Relaxed structures: ZrSnS4

In a sheet of ZrSnS4, every S atom was replaced by O or Se. Each began in the structure of ZrSnS4, and the atoms and the in-plane lattice relaxed within its symmetry.

A sheet of ZrSnS4, relaxed in AM05 (SIESTA):
6
Lattice="6.4129 0 0 0 3.6466 0 0 0 15.9514" pbc="T T F"
S 4.262 0 6.497
S 1.011 1.823 6.501
Zr 0 0 7.976
Sn 3.206 1.823 7.976
S 2.151 0 9.454
S 5.402 1.823 9.45

A sheet of ZrSnO4, relaxed in LDA (VASP):
6
Lattice="5.6044 0 0 0 3.2085 0 0 0 15.4483" pbc="T T F"
O 3.708 0 6.752
O 0.938 1.604 6.776
Zr 0 0 7.724
Sn 2.802 1.604 7.724
O 1.896 0 8.696
O 4.667 1.604 8.672

A sheet of ZrSnO4, relaxed in PBE (GPAW):
6
Lattice="5.6715 0 0 0 3.2442 0 0 0 15.4483" pbc="T T F"
O 3.755 0 6.735
O 0.944 1.622 6.762
Zr 0 0 7.724
Sn 2.836 1.622 7.724
O 1.916 0 8.713
O 4.728 1.622 8.686

A sheet of ZrSnO4, relaxed in AM05 (SIESTA):
6
Lattice="5.6741 0 0 0 3.2381 0 0 0 15.4483" pbc="T T F"
O 3.766 0 6.719
O 0.93 1.619 6.755
Zr 0 0 7.724
Sn 2.837 1.619 7.724
O 1.908 0 8.729
O 4.744 1.619 8.693

A sheet of ZrSnSe4, relaxed in LDA (VASP):
6
Lattice="6.6446 0 0 0 3.6844 0 0 0 16.112" pbc="T T F"
Se 4.458 0 6.478
Se 1.066 1.842 6.464
Zr 0 0 8.056
Sn 3.322 1.842 8.056
Se 2.187 0 9.634
Se 5.579 1.842 9.648

A sheet of ZrSnSe4, relaxed in AM05 (SIESTA):
6
Lattice="6.7092 0 0 0 3.7718 0 0 0 16.112" pbc="T T F"
Se 4.499 0 6.456
Se 1.058 1.886 6.454
Zr 0 0 8.056
Sn 3.355 1.886 8.056
Se 2.21 0 9.656
Se 5.652 1.886 9.658

A sheet of ZrSnSe4, held on the lattice of ZrSnS4, relaxed in LDA (VASP):
6
Lattice="6.3374 0 0 0 3.6029 0 0 0 15.9514" pbc="T T F"
Se 4.242 0 6.335
Se 1.007 1.801 6.327
Zr 0 0 7.976
Sn 3.169 1.801 7.976
Se 2.095 0 9.617
Se 5.33 1.801 9.624

A sheet of ZrSnSe4, held on the lattice of ZrSnS4, relaxed in AM05 (SIESTA):
6
Lattice="6.4139 0 0 0 3.6456 0 0 0 15.9514" pbc="T T F"
Se 4.302 0 6.311
Se 1.014 1.823 6.311
Zr 0 0 7.976
Sn 3.207 1.823 7.976
Se 2.112 0 9.64
Se 5.4 1.823 9.64
